Relaxed structures: W2S3Se

Sheets with different numbers of (100) layers were taken from layered W2S3Se, stacked as in the bulk. Indices refer to the conventional cell of the ordered crystal (Cm). On the hexagonal axes of the simpler crystal in which S and Se aren't told apart, (100) is of the type {0001}. Each sheet stands free in vacuum, and its atoms and in-plane lattice relaxed.

W2S3Se (Cm), relaxed in PBE+D3(BJ) (VASP):
{"group": "Cm", "cell": {"a": 12.43, "b": 3.189, "c": 11.03, "beta": 98.3}, "sites": [["S", "2a", 0.1226, 0, 0.1842], ["S", "2a", 0.1251, 0.5, 0.9371], ["S", "2a", 0.1275, 0, 0.6902], ["S", "2a", 0.3701, 0, 0.8928], ["S", "2a", 0.3723, 0.5, 0.6462], ["S", "2a", 0.3758, 0, 0.3989], ["Se", "2a", 0.1414, 0.5, 0.4391], ["Se", "2a", 0.3569, 0.5, 0.1435], ["W", "2a", 0.0014, 0, 0.5028], ["W", "2a", 0.4968, 0.5, 0.9969], ["W", "2a", 0.4986, 0, 0.2496], ["W", "2a", 0.4993, 0, 0.7499]]}

A sheet of W2S3Se (Cm), 1 layer, relaxed in PBE+D3(BJ) (VASP):
12
Lattice="11.0352 0 0 0 3.1904 0 0 0 16.4993" pbc="T T F"
Se 10.088 1.595 6.489
S 1.857 0 6.653
S 7.301 0 6.736
S 4.584 1.595 6.694
W 9.177 0 8.242
W 0.927 1.595 8.208
W 3.658 0 8.252
W 6.39 1.595 8.289
S 1.809 0 9.793
S 4.541 1.595 9.834
S 10.132 1.595 9.768
Se 7.349 0 10.015

A sheet of W2S3Se (Cm), 2 layers, relaxed in PBE+D3(BJ) (VASP):
24
Lattice="11.0321 0 0 0 3.1895 0 0 0 22.6493" pbc="T T F"
Se 10.097 1.595 6.473
S 1.861 0 6.651
S 7.302 0 6.711
S 4.582 1.595 6.682
W 3.664 0 8.246
W 9.177 0 8.218
W 0.932 1.595 8.205
W 6.393 1.595 8.268
S 10.121 1.595 9.746
S 1.817 0 9.787
S 4.553 1.595 9.823
Se 7.353 0 9.988
Se 10.978 0 12.664
S 2.745 1.595 12.814
S 5.476 0 12.852
S 8.203 1.595 12.906
W 1.822 0 14.373
W 7.282 0 14.45
W 4.55 1.595 14.408
W 10.073 1.595 14.416
S 11.029 0 15.94
S 5.432 0 15.99
S 2.707 1.595 15.954
Se 8.236 1.595 16.179
